Relaxed structures: Si2CGe

In Si2CGe, every Si atom was replaced by Sn or Pb. Each began in the structure of Si2CGe, and the atoms and the lattice relaxed within its symmetry.

Si2CGe (P63mc), relaxed in N12 (VASP):
{"group": "P6_3mc", "cell": {"a": 3.381, "c": 11.706}, "sites": [["C", "2b", "1/3", "2/3", 0.2497], ["Ge", "2a", 0, 0, 0.0068], ["Si", "2a", 0, 0, 0.2087], ["Si", "2b", "1/3", "2/3", 0.4107]]}

Si2CGe (P63mc), relaxed in LAK (VASP):
{"group": "P6_3mc", "cell": {"a": 3.506, "c": 11.849}, "sites": [["C", "2b", "1/3", "2/3", 0.2523], ["Ge", "2a", 0, 0, 0.0034], ["Si", "2a", 0, 0, 0.2054], ["Si", "2b", "1/3", "2/3", 0.4149]]}

Si2CGe (P63mc), relaxed in HSE06 (our DFT code):
{"group": "P6_3mc", "cell": {"a": 3.453, "c": 11.753}, "sites": [["C", "2b", "1/3", "2/3", 0.2513], ["Ge", "2a", 0, 0, 0.0046], ["Si", "2a", 0, 0, 0.206], ["Si", "2b", "1/3", "2/3", 0.4141]]}

Si2CGe (P63mc), relaxed in LDA (CP2K):
{"group": "P6_3mc", "cell": {"a": 3.404, "c": 11.684}, "sites": [["C", "2b", "1/3", "2/3", 0.2511], ["Ge", "2a", 0, 0, 0.0052], ["Si", "2a", 0, 0, 0.2062], ["Si", "2b", "1/3", "2/3", 0.4134]]}

Sn2CGe (P63mc), relaxed in r2SCAN (our DFT code):
{"group": "P6_3mc", "cell": {"a": 3.923, "c": 13.217}, "sites": [["C", "2b", "1/3", "2/3", 0.2502], ["Ge", "2a", 0, 0, 0.0043], ["Sn", "2a", 0, 0, 0.2035], ["Sn", "2b", "1/3", "2/3", 0.418]]}

Sn2CGe (P63mc), relaxed in HSE06 (our DFT code):
{"group": "P6_3mc", "cell": {"a": 3.912, "c": 13.182}, "sites": [["C", "2b", "1/3", "2/3", 0.2502], ["Ge", "2a", 0, 0, 0.0041], ["Sn", "2a", 0, 0, 0.2037], ["Sn", "2b", "1/3", "2/3", 0.4179]]}

Sn2CGe (P63mc), relaxed in LDA (CP2K):
{"group": "P6_3mc", "cell": {"a": 3.846, "c": 12.979}, "sites": [["C", "2b", "1/3", "2/3", 0.2505], ["Ge", "2a", 0, 0, 0.0041], ["Sn", "2a", 0, 0, 0.2029], ["Sn", "2b", "1/3", "2/3", 0.4185]]}

Pb2CGe (P63mc), relaxed in r2SCAN (our DFT code):
{"group": "P6_3mc", "cell": {"a": 4.085, "c": 13.847}, "sites": [["C", "2b", "1/3", "2/3", 0.2498], ["Ge", "2a", 0, 0, 0.005], ["Pb", "2a", 0, 0, 0.2037], ["Pb", "2b", "1/3", "2/3", 0.4175]]}

Pb2CGe (P63mc), relaxed in PBEsol (our DFT code):
{"group": "P6_3mc", "cell": {"a": 4.038, "c": 13.926}, "sites": [["C", "2b", "1/3", "2/3", 0.2494], ["Ge", "2a", 0, 0, 0.0071], ["Pb", "2a", 0, 0, 0.2043], ["Pb", "2b", "1/3", "2/3", 0.4152]]}

Pb2CGe (P63mc), relaxed in N12 (VASP):
{"group": "P6_3mc", "cell": {"a": 4.065, "c": 13.961}, "sites": [["C", "2b", "1/3", "2/3", 0.2496], ["Ge", "2a", 0, 0, 0.0064], ["Pb", "2a", 0, 0, 0.2047], ["Pb", "2b", "1/3", "2/3", 0.4152]]}

Pb2CGe (P63mc), relaxed in LAK (VASP):
{"group": "P6_3mc", "cell": {"a": 4.196, "c": 14.165}, "sites": [["C", "2b", "1/3", "2/3", 0.2502], ["Ge", "2a", 0, 0, 0.0042], ["Pb", "2a", 0, 0, 0.2036], ["Pb", "2b", "1/3", "2/3", 0.418]]}

Pb2CGe (P63mc), relaxed in HSE06 (our DFT code):
{"group": "P6_3mc", "cell": {"a": 4.062, "c": 13.812}, "sites": [["C", "2b", "1/3", "2/3", 0.2495], ["Ge", "2a", 0, 0, 0.0054], ["Pb", "2a", 0, 0, 0.2047], ["Pb", "2b", "1/3", "2/3", 0.4163]]}

Pb2CGe (P63mc), relaxed in LDA (CP2K):
{"group": "P6_3mc", "cell": {"a": 3.966, "c": 13.419}, "sites": [["C", "2b", "1/3", "2/3", 0.2501], ["Ge", "2a", 0, 0, 0.0045], ["Pb", "2a", 0, 0, 0.2028], ["Pb", "2b", "1/3", "2/3", 0.4186]]}
